Relaxed structures: Hf2SSe3

The amount of As in a sheet of Hf2SSe3 was varied, by putting it in place of one S atom in cells of 48 and 24 atoms. In each cell the atoms and the in-plane lattice relaxed.

A sheet of Hf2SSe3, relaxed in r2SCAN (our DFT code):
12
Lattice="3.7452 0 0 0 12.9468 0 0 0 16.2741" pbc="T T F"
Se 2.809 2.689 6.506
Se 0.936 5.992 6.548
Se 0.936 12.359 6.593
S 2.809 9.164 6.819
Hf 0.936 1.637 8.093
Hf 2.809 4.844 8.099
Hf 0.936 8.103 8.175
Hf 2.809 11.31 8.181
S 0.936 3.783 9.455
Se 2.809 0.588 9.682
Se 2.809 6.955 9.726
Se 0.936 10.258 9.768

A sheet of Hf2SSe3, relaxed in PBEsol (our DFT code):
12
Lattice="3.6876 0 0 0 12.733 0 0 0 16.2741" pbc="T T F"
Se 2.766 2.644 6.498
Se 0.922 5.887 6.531
Se 0.922 12.161 6.571
S 2.766 9.01 6.794
Hf 0.922 1.61 8.101
Hf 2.766 4.765 8.109
Hf 0.922 7.968 8.165
Hf 2.766 11.123 8.173
S 0.922 3.723 9.481
Se 2.766 0.572 9.703
Se 2.766 6.846 9.743
Se 0.922 10.089 9.776

A sheet of Hf2SSe3, relaxed in HSE06 (VASP):
12
Lattice="3.7251 0 0 0 12.8723 0 0 0 16.2741" pbc="T T F"
Se 2.794 2.673 6.509
Se 0.931 5.956 6.549
Se 0.931 12.289 6.592
S 2.794 9.111 6.817
Hf 0.931 1.628 8.095
Hf 2.794 4.816 8.101
Hf 0.931 8.056 8.174
Hf 2.794 11.244 8.179
S 0.931 3.761 9.457
Se 2.794 0.583 9.683
Se 2.794 6.917 9.725
Se 0.931 10.199 9.765

As substituting for S in a sheet of Hf2SSe3, 12.5% As, relaxed in r2SCAN (our DFT code):
48
Lattice="-7.4706 12.9329 0 -7.4706 -12.9329 0 0 0 16.2741" pbc="T T F"
Se -8.401 -10.245 6.529
Se -6.542 -6.989 6.54
Se -12.14 2.68 6.527
Se -8.408 2.688 6.529
Se -4.669 2.69 6.527
Se -10.267 5.944 6.54
Se -10.274 -6.96 6.566
As -4.669 -3.781 6.552
Se -13.999 -0.572 6.598
Se -10.28 -0.572 6.598
Se -6.56 -0.558 6.575
Se -2.778 -0.558 6.575
Se -6.535 5.972 6.566
S -12.14 -3.778 6.822
S -8.433 -3.769 6.797
S -8.376 9.164 6.797
Hf -6.538 -11.294 8.121
Hf -8.4 -8.083 8.136
Hf -4.669 -8.085 8.119
Hf -6.508 -4.82 8.113
Hf -2.83 -4.82 8.113
Hf -4.669 -1.671 8.12
Hf -10.271 1.639 8.121
Hf -6.533 1.632 8.119
Hf -2.806 1.632 8.119
Hf -8.409 4.85 8.136
Hf -4.669 4.842 8.132
Hf -10.262 -4.837 8.18
Hf -12.14 -1.64 8.183
Hf -8.399 -1.641 8.169
Hf -6.547 8.095 8.18
Hf -8.41 11.292 8.169
S -6.534 -9.155 9.488
S -10.275 3.777 9.488
S -6.537 3.774 9.487
S -2.801 3.774 9.487
Se -8.395 -5.969 9.73
Se -4.669 -5.973 9.714
Se -6.535 -2.686 9.747
Se -2.803 -2.686 9.747
Se -12.14 0.575 9.707
Se -8.403 0.573 9.702
Se -4.669 0.561 9.686
Se -0.935 0.573 9.702
Se -8.414 6.964 9.73
Se -4.669 6.955 9.745
Se -10.269 -2.685 9.777
Se -6.54 10.247 9.777

As substituting for S in a sheet of Hf2SSe3, 12.5% As, relaxed in PBEsol (our DFT code):
48
Lattice="-7.3482 12.7233 0 -7.3482 -12.7233 0 0 0 16.2741" pbc="T T F"
Se -8.264 -10.076 6.525
Se -6.435 -6.885 6.523
As -4.593 -3.72 6.521
Se -11.941 2.639 6.521
Se -8.269 2.647 6.525
Se -4.593 2.648 6.525
Se -10.099 5.838 6.523
Se -10.105 -6.856 6.552
Se -13.77 -0.552 6.576
Se -10.111 -0.552 6.576
Se -6.454 -0.539 6.553
Se -2.731 -0.539 6.553
Se -6.428 5.867 6.552
S -11.941 -3.718 6.794
S -8.295 -3.706 6.766
S -8.239 9.017 6.766
Hf -6.431 -11.113 8.131
Hf -8.26 -7.952 8.149
Hf -4.593 -7.953 8.13
Hf -6.403 -4.745 8.097
Hf -2.782 -4.745 8.097
Hf -4.593 -1.641 8.106
Hf -10.102 1.611 8.131
Hf -6.426 1.602 8.133
Hf -2.759 1.602 8.133
Hf -8.273 4.771 8.149
Hf -4.593 4.761 8.148
Hf -10.092 -4.764 8.168
Hf -11.941 -1.617 8.172
Hf -8.261 -1.616 8.16
Hf -6.441 7.96 8.168
Hf -8.272 11.107 8.16
S -6.425 -9.004 9.516
S -10.108 3.719 9.516
S -6.431 3.715 9.516
S -2.754 3.715 9.516
Se -8.25 -5.857 9.744
Se -4.593 -5.865 9.726
Se -4.593 0.536 9.71
Se -11.941 0.558 9.728
Se -8.267 0.555 9.725
Se -0.918 0.555 9.725
Se -8.284 6.866 9.744
Se -10.101 -2.642 9.782
Se -6.427 -2.644 9.751
Se -2.758 -2.644 9.751
Se -4.593 6.855 9.76
Se -6.433 10.081 9.782

As substituting for S in a sheet of Hf2SSe3, 12.5% As, relaxed in HSE06 (VASP):
48
Lattice="-7.417 12.884 0 -7.417 -12.884 0 0 0 16.2741" pbc="T T F"
Se -8.342 -10.206 6.533
Se -6.497 -6.962 6.54
As -4.636 -3.756 6.548
Se -12.053 2.671 6.529
Se -8.346 2.678 6.533
Se -4.636 2.681 6.531
Se -10.192 5.922 6.54
Se -10.199 -6.933 6.562
Se -13.901 -0.564 6.597
Se -10.205 -0.564 6.597
Se -6.514 -0.55 6.578
Se -2.758 -0.55 6.578
Se -6.489 5.951 6.562
S -12.053 -3.759 6.814
S -8.366 -3.749 6.792
S -8.322 9.135 6.792
Hf -6.49 -11.249 8.125
Hf -8.338 -8.056 8.135
Hf -4.636 -8.051 8.117
Hf -6.457 -4.8 8.11
Hf -2.814 -4.8 8.11
Hf -4.636 -1.664 8.126
Hf -10.198 1.635 8.125
Hf -6.486 1.622 8.128
Hf -2.785 1.622 8.128
Hf -8.35 4.828 8.135
Hf -4.636 4.816 8.131
Hf -10.188 -4.823 8.17
Hf -12.053 -1.635 8.179
Hf -8.339 -1.636 8.169
Hf -6.5 8.061 8.17
Hf -8.349 11.248 8.169
S -6.486 -9.122 9.49
S -10.202 3.762 9.49
S -6.49 3.762 9.489
S -2.782 3.762 9.489
Se -4.636 -5.954 9.715
Se -8.333 -5.945 9.725
Se -12.053 0.568 9.709
Se -8.344 0.566 9.707
Se -4.636 0.557 9.694
Se -0.927 0.566 9.707
Se -8.355 6.939 9.725
Se -4.636 6.932 9.739
Se -10.196 -2.681 9.772
Se -6.492 -2.681 9.75
Se -2.78 -2.681 9.75
Se -6.492 10.203 9.772

As substituting for S in a sheet of Hf2SSe3, 25% As, relaxed in r2SCAN (our DFT code):
24
Lattice="3.7218 12.9718 0 -7.4437 0 0 0 0 16.2741" pbc="T T F"
Se -4.652 2.684 6.541
Se -0.93 2.69 6.545
Se -2.787 5.964 6.55
Se 0.927 5.964 6.55
As -4.652 9.205 6.576
Se -2.78 12.421 6.597
Se 0.919 12.421 6.597
S -0.93 9.211 6.777
Hf -6.519 1.641 8.147
Hf -2.786 1.641 8.147
Hf -4.652 4.848 8.123
Hf -0.93 4.862 8.138
Hf -2.807 8.128 8.126
Hf 0.946 8.128 8.126
Hf -0.93 11.329 8.172
Hf 2.791 11.315 8.162
S -2.793 3.791 9.501
S 0.933 3.791 9.501
Se -4.652 0.564 9.722
Se -0.93 0.568 9.721
Se -4.652 6.979 9.723
Se -0.93 6.993 9.722
Se -2.787 10.262 9.762
Se 0.926 10.262 9.762

As substituting for S in a sheet of Hf2SSe3, 25% As, relaxed in PBEsol (our DFT code):
24
Lattice="3.6606 12.7201 0 -7.3213 0 0 0 0 16.2741" pbc="T T F"
Se -4.576 2.627 6.533
Se -0.915 2.64 6.536
Se -2.745 5.842 6.529
Se 0.914 5.842 6.529
As -4.576 9.021 6.532
Se -2.735 12.18 6.573
Se 0.904 12.18 6.573
S -0.915 9.036 6.747
Hf -4.576 4.76 8.136
Hf -0.915 4.776 8.149
Hf -2.76 7.973 8.114
Hf 0.93 7.973 8.114
Hf -6.413 1.607 8.156
Hf -2.739 1.607 8.156
Hf -0.915 11.106 8.17
Hf 2.745 11.09 8.154
S -2.745 3.722 9.529
S 0.915 3.722 9.529
Se -4.576 0.549 9.748
Se -0.915 0.535 9.745
Se -4.576 6.855 9.744
Se -0.915 6.88 9.738
Se -2.74 10.062 9.779
Se 0.91 10.062 9.779

As substituting for S in a sheet of Hf2SSe3, 25% As, relaxed in HSE06 (VASP):
24
Lattice="3.7036 12.8475 0 -7.4072 0 0 0 0 16.2741" pbc="T T F"
Se -4.629 2.654 6.536
Se -0.926 2.667 6.536
Se -2.783 5.914 6.546
Se 0.932 5.914 6.546
As -4.629 9.107 6.553
Se -2.774 12.287 6.593
Se 0.922 12.287 6.593
S -0.926 9.119 6.78
Hf -6.484 1.621 8.138
Hf -2.775 1.621 8.138
Hf -4.629 4.807 8.127
Hf -0.926 4.818 8.128
Hf -2.793 8.056 8.139
Hf 0.941 8.056 8.139
Hf -0.926 11.214 8.173
Hf 2.778 11.197 8.174
S -2.773 3.758 9.498
S 0.922 3.758 9.498
Se -4.629 0.568 9.72
Se -0.926 0.561 9.721
Se -4.629 6.911 9.735
Se -0.926 6.932 9.725
Se -2.769 10.171 9.776
Se 0.917 10.171 9.776
